Computed properties of CsTlCu2Cl4 (I222)

The starting structure is a calculated one from the Alexandria database (agm004788276).

How was it computed?
Our DFT code relaxed the cell in r2SCAN, with our DFT code's soft PAW datasets, plane waves to 500 eV, Gaussian smearing of 0.02 eV. A copy was also relaxed with the hybrid HSE06 (our DFT code) and PBEsol (our DFT code).

Computing times, on virtual CPUs of a shared AMD EPYC server
Method | k-points | One run
r2SCAN (our DFT code) | 5×5×5 | 81 s on 1 CPU
r2SCAN (GPAW) | 5×5×5 | not given
PBEsol (our DFT code) | 5×5×5 | 54 s on 1 CPU
r2SCAN+SOC (our DFT code) | 5×5×5 | 2.3 min on 2 CPUs
HSE06 (our DFT code) | 3×3×3 | 79 s on 1 CPU
HSEsol+SOC (our DFT code) | 3×3×3 | 3.1 min on 8 CPUs
One run is the wall time to compute the 8-atom cell from scratch, at fixed geometry with those k-points, plus any analysis of its bands, orbitals and charges, which differs between methods. Semilocal runs correct the energies, forces and stresses of HSE06 (our DFT code) and HSEsol+SOC (our DFT code) for a coarse k-mesh, and a single run's time leaves them out.

Spin-orbit coupling is left out of the properties listed below, though the crystal holds Tl.

Where are the atoms?
data_CsTlCu2Cl4
_symmetry_space_group_name_H-M 'I222'
_symmetry_Int_Tables_number 23
_cell_length_a 7.518
_cell_length_b 8.02
_cell_length_c 8.138
_cell_angle_alpha 90
_cell_angle_beta 90
_cell_angle_gamma 90
loop_
_atom_site_label
_atom_site_fract_x
_atom_site_fract_y
_atom_site_fract_z
Cl1 0.2988 0.1806 0.292
Cu1 0 0.5 0.1694
Cs1 0 0 0
Tl1 0 0 0.5

What does the calculation predict?
Band gap (eV): r2SCAN gives 3.03, HSE06 gives 4.31, PBEsol gives 2.78
Formation energy (eV/atom): r2SCAN gives −1.153, HSE06 gives −1.145, PBEsol gives −0.969
Volume per atom (Å³): r2SCAN gives 30.67, HSE06 gives 33.02, PBEsol gives 29.60
Bulk modulus (GPa): PBEsol gives 10
Harmonic-mean hole mass (m_e): r2SCAN gives 2.19, PBEsol gives 2.08

In r2SCAN the gap is indirect; the valence edge is mainly Cu d. LDA in the program GPAW disagrees on the volume per atom, giving 26.59 Å³. The hybrid HSEsol+SOC in our DFT code disagrees on the harmonic-mean hole mass, giving 1.47 m_e.

What is known of its stability?
At 0 K, r2SCAN finds no imaginary vibration at the zone centre, though PBEsol finds a vibration that is very soft or unstable.